C5SiN8 (R-3m)

This crystal was built from Ge5SiN8 (R-3m; itself made from Ge3N4 by substitution) by replacing Ge by C.

We optimised the atoms and lattice with plane-wave PBEsol in VASP, keeping the symmetry. For comparison we relaxed it with the machine-learned potential MACE-MPA-0+D3(BJ).

Computing times, on virtual CPUs of a shared server
Method | k-points | One run
PBEsol (VASP) | 5×5×5 | 80 s on 1 CPU
MACE-MPA-0+D3(BJ) | n/a | under 1 s on 1 CPU
One run is the wall time to compute the 14-atom cell from scratch, at fixed geometry with those k-points, plus any analysis of its bands, orbitals and charges, which differs between methods.

A machine-learned potential finds that this structure, once disturbed, distorts and gains at least 708 meV per atom. The formation energy's elemental references include diamond-cubic C.

The crystal is trigonal (R-3m). Its primitive cell in extended XYZ format, in Å:
14
Lattice="2.4063 1.3893 4.7016 -2.4063 1.3893 4.7016 0 -2.7785 4.7016" pbc="T T T"
N -1.167 0.674 5.883
N 0 1.348 8.222
N -1.167 -0.674 8.222
N 0 0 11.159
N 1.167 0.674 5.883
N 0 0 2.946
N 1.167 -0.674 8.222
N 0 -1.348 5.883
Si 0 0 0
C 1.203 0.695 2.351
C 0 -1.389 2.351
C -1.203 0.695 2.351
C 0 0 8.343
C 0 0 5.762

Si has 6 N at 1.86 Å.

Method | Formation energy (eV/atom) | Volume per atom (Å³) | Bulk modulus (GPa)
PBEsol | 0.812 | 6.74 | n/a
MACE-MPA-0+D3(BJ) | 0.792 | 6.61 | 306

It has no band gap in PBEsol.

At 0 K, MACE-MPA-0+D3(BJ) finds it unstable, with imaginary vibration at the zone centre (down to 845i cm⁻¹). In PBEsol it is unstable against its elements.